Relaxed structures: Al2B3As3Sb2

In Al2B3As3Sb2 at 16 GPa, every Al atom was replaced by Ga or In. Each began in the structure of Al2B3As3Sb2, and the atoms and the lattice relaxed at 16 GPa within its symmetry.

Al2B3As3Sb2 (Imm2), at 16 GPa, relaxed in PBEsol (our DFT code):
{"group": "Imm2", "cell": {"a": 3.35, "b": 3.605, "c": 27.064}, "sites": [["Al", "2a", 0, 0, 0.3522], ["Al", "2a", 0, 0, 0.5624], ["As", "2b", 0, 0.5, 0.1959], ["As", "2b", 0, 0.5, 0.4057], ["As", "2b", 0, 0.5, 0.6158], ["B", "2a", 0, 0, 0.1578], ["B", "2a", 0, 0, 0.7375], ["B", "2a", 0, 0, 0.9472], ["Sb", "2b", 0, 0.5, 0.7827], ["Sb", "2b", 0, 0.5, 0.9929]]}

Al2B3As3Sb2 (Imm2), at 16 GPa, relaxed in LDA (VASP):
{"group": "Imm2", "cell": {"a": 3.344, "b": 3.597, "c": 26.967}, "sites": [["Al", "2b", 0, 0.5, 0.3523], ["Al", "2b", 0, 0.5, 0.5625], ["As", "2a", 0, 0, 0.1959], ["As", "2a", 0, 0, 0.4056], ["As", "2a", 0, 0, 0.6157], ["B", "2b", 0, 0.5, 0.1577], ["B", "2b", 0, 0.5, 0.7375], ["B", "2b", 0, 0.5, 0.9471], ["Sb", "2a", 0, 0, 0.7827], ["Sb", "2a", 0, 0, 0.993]]}

Al2B3As3Sb2 (Imm2), at 16 GPa, relaxed in mBEEF (VASP):
{"group": "Imm2", "cell": {"a": 3.408, "b": 3.601, "c": 26.935}, "sites": [["Al", "2b", 0, 0.5, 0.352], ["Al", "2b", 0, 0.5, 0.5618], ["As", "2a", 0, 0, 0.1962], ["As", "2a", 0, 0, 0.4056], ["As", "2a", 0, 0, 0.6153], ["B", "2b", 0, 0.5, 0.1571], ["B", "2b", 0, 0.5, 0.7375], ["B", "2b", 0, 0.5, 0.9471], ["Sb", "2a", 0, 0, 0.7837], ["Sb", "2a", 0, 0, 0.9937]]}

Al2B3As3Sb2 (Imm2), at 16 GPa, relaxed in r2SCAN (our DFT code):
{"group": "Imm2", "cell": {"a": 3.41, "b": 3.605, "c": 27.021}, "sites": [["Al", "2b", 0, 0.5, 0.352], ["Al", "2b", 0, 0.5, 0.5618], ["As", "2a", 0, 0, 0.1962], ["As", "2a", 0, 0, 0.4055], ["As", "2a", 0, 0, 0.6153], ["B", "2b", 0, 0.5, 0.1572], ["B", "2b", 0, 0.5, 0.7376], ["B", "2b", 0, 0.5, 0.9471], ["Sb", "2a", 0, 0, 0.7837], ["Sb", "2a", 0, 0, 0.9937]]}

Al2B3As3Sb2 (Imm2), at 16 GPa, relaxed in HSE12s (our DFT code):
{"group": "Imm2", "cell": {"a": 3.403, "b": 3.592, "c": 26.985}, "sites": [["Al", "2a", 0, 0, 0.3519], ["Al", "2a", 0, 0, 0.5616], ["As", "2b", 0, 0.5, 0.1963], ["As", "2b", 0, 0.5, 0.4057], ["As", "2b", 0, 0.5, 0.6155], ["B", "2a", 0, 0, 0.1572], ["B", "2a", 0, 0, 0.7376], ["B", "2a", 0, 0, 0.9472], ["Sb", "2b", 0, 0.5, 0.7835], ["Sb", "2b", 0, 0.5, 0.9935]]}

Ga2B3As3Sb2 (Imm2), at 16 GPa, relaxed in PBEsol (our DFT code):
{"group": "Imm2", "cell": {"a": 3.392, "b": 3.605, "c": 26.628}, "sites": [["As", "2a", 0, 0, 0.196], ["As", "2a", 0, 0, 0.4058], ["As", "2a", 0, 0, 0.6152], ["B", "2b", 0, 0.5, 0.157], ["B", "2b", 0, 0.5, 0.7381], ["B", "2b", 0, 0.5, 0.9472], ["Ga", "2b", 0, 0.5, 0.352], ["Ga", "2b", 0, 0.5, 0.5618], ["Sb", "2a", 0, 0, 0.7837], ["Sb", "2a", 0, 0, 0.9933]]}

Ga2B3As3Sb2 (Imm2), at 16 GPa, relaxed in r2SCAN (our DFT code):
{"group": "Imm2", "cell": {"a": 3.449, "b": 3.608, "c": 26.566}, "sites": [["As", "2b", 0, 0.5, 0.1962], ["As", "2b", 0, 0.5, 0.4056], ["As", "2b", 0, 0.5, 0.6148], ["B", "2a", 0, 0, 0.1564], ["B", "2a", 0, 0, 0.7382], ["B", "2a", 0, 0, 0.9473], ["Ga", "2a", 0, 0, 0.3516], ["Ga", "2a", 0, 0, 0.5611], ["Sb", "2b", 0, 0.5, 0.7847], ["Sb", "2b", 0, 0.5, 0.994]]}

Ga2B3As3Sb2 (Imm2), at 16 GPa, relaxed in HSE12s (our DFT code):
{"group": "Imm2", "cell": {"a": 3.443, "b": 3.602, "c": 26.569}, "sites": [["As", "2a", 0, 0, 0.1963], ["As", "2a", 0, 0, 0.4059], ["As", "2a", 0, 0, 0.6151], ["B", "2b", 0, 0.5, 0.1566], ["B", "2b", 0, 0.5, 0.7381], ["B", "2b", 0, 0.5, 0.9473], ["Ga", "2b", 0, 0.5, 0.3515], ["Ga", "2b", 0, 0.5, 0.5611], ["Sb", "2a", 0, 0, 0.7843], ["Sb", "2a", 0, 0, 0.9937]]}

Ga2B3As3Sb2 (Imm2), at 16 GPa, relaxed in HSE06 (our DFT code):
{"group": "Imm2", "cell": {"a": 3.525, "b": 3.588, "c": 26.216}, "sites": [["As", "2b", 0, 0.5, 0.1969], ["As", "2b", 0, 0.5, 0.4058], ["As", "2b", 0, 0.5, 0.6149], ["B", "2a", 0, 0, 0.1562], ["B", "2a", 0, 0, 0.7382], ["B", "2a", 0, 0, 0.9471], ["Ga", "2a", 0, 0, 0.3507], ["Ga", "2a", 0, 0, 0.5598], ["Sb", "2b", 0, 0.5, 0.7856], ["Sb", "2b", 0, 0.5, 0.9947]]}

In2B3As3Sb2 (Imm2), at 16 GPa, relaxed in PBEsol (our DFT code) (doubtful: the k-mesh, or the interpolation on it, may be too coarse):
{"group": "Imm2", "cell": {"a": 3.193, "b": 3.635, "c": 30.239}, "sites": [["As", "2a", 0, 0, 0.1949], ["As", "2a", 0, 0, 0.4098], ["As", "2a", 0, 0, 0.6227], ["B", "2b", 0, 0.5, 0.1609], ["B", "2b", 0, 0.5, 0.7336], ["B", "2b", 0, 0.5, 0.9476], ["In", "2b", 0, 0.5, 0.3524], ["In", "2b", 0, 0.5, 0.566], ["Sb", "2a", 0, 0, 0.7738], ["Sb", "2a", 0, 0, 0.9885]]}

In2B3As3Sb2 (Imm2), at 16 GPa, relaxed in LDA (VASP) (doubtful: the k-mesh, or the interpolation on it, may be too coarse):
{"group": "Imm2", "cell": {"a": 3.187, "b": 3.63, "c": 30.019}, "sites": [["As", "2b", 0, 0.5, 0.1948], ["As", "2b", 0, 0.5, 0.4096], ["As", "2b", 0, 0.5, 0.6224], ["B", "2a", 0, 0, 0.1608], ["B", "2a", 0, 0, 0.7337], ["B", "2a", 0, 0, 0.9475], ["In", "2a", 0, 0, 0.3525], ["In", "2a", 0, 0, 0.566], ["Sb", "2b", 0, 0.5, 0.7741], ["Sb", "2b", 0, 0.5, 0.9886]]}

In2B3As3Sb2 (Imm2), at 16 GPa, relaxed in mBEEF (VASP) (doubtful: the k-mesh, or the interpolation on it, may be too coarse):
{"group": "Imm2", "cell": {"a": 3.209, "b": 3.658, "c": 30.154}, "sites": [["As", "2b", 0, 0.5, 0.195], ["As", "2b", 0, 0.5, 0.4099], ["As", "2b", 0, 0.5, 0.6222], ["B", "2a", 0, 0, 0.1604], ["B", "2a", 0, 0, 0.7336], ["B", "2a", 0, 0, 0.9476], ["In", "2a", 0, 0, 0.3528], ["In", "2a", 0, 0, 0.5657], ["Sb", "2b", 0, 0.5, 0.7742], ["Sb", "2b", 0, 0.5, 0.9886]]}

In2B3As3Sb2 (Imm2), at 16 GPa, relaxed in r2SCAN (our DFT code) (doubtful: the k-mesh, or the interpolation on it, may be too coarse):
{"group": "Imm2", "cell": {"a": 3.22, "b": 3.657, "c": 30.323}, "sites": [["As", "2a", 0, 0, 0.1949], ["As", "2a", 0, 0, 0.41], ["As", "2a", 0, 0, 0.6223], ["B", "2b", 0, 0.5, 0.1604], ["B", "2b", 0, 0.5, 0.7333], ["B", "2b", 0, 0.5, 0.9477], ["In", "2b", 0, 0.5, 0.3528], ["In", "2b", 0, 0.5, 0.5659], ["Sb", "2a", 0, 0, 0.7739], ["Sb", "2a", 0, 0, 0.9888]]}

In2B3As3Sb2 (Imm2), at 16 GPa, relaxed in HSE12s (our DFT code) (doubtful: the k-mesh, or the interpolation on it, may be too coarse):
{"group": "Imm2", "cell": {"a": 3.231, "b": 3.662, "c": 29.924}, "sites": [["As", "2a", 0, 0, 0.1948], ["As", "2a", 0, 0, 0.4102], ["As", "2a", 0, 0, 0.6217], ["B", "2b", 0, 0.5, 0.1601], ["B", "2b", 0, 0.5, 0.7335], ["B", "2b", 0, 0.5, 0.9484], ["In", "2b", 0, 0.5, 0.3531], ["In", "2b", 0, 0.5, 0.5653], ["Sb", "2a", 0, 0, 0.774], ["Sb", "2a", 0, 0, 0.9889]]}

In2B3As3Sb2 (Imm2), at 16 GPa, relaxed in HSE06 (our DFT code) (doubtful: the k-mesh, or the interpolation on it, may be too coarse):
{"group": "Imm2", "cell": {"a": 3.221, "b": 3.658, "c": 30.113}, "sites": [["As", "2b", 0, 0.5, 0.1948], ["As", "2b", 0, 0.5, 0.4101], ["As", "2b", 0, 0.5, 0.6221], ["B", "2a", 0, 0, 0.1604], ["B", "2a", 0, 0, 0.7334], ["B", "2a", 0, 0, 0.9481], ["In", "2a", 0, 0, 0.353], ["In", "2a", 0, 0, 0.5656], ["Sb", "2b", 0, 0.5, 0.7738], ["Sb", "2b", 0, 0.5, 0.9887]]}
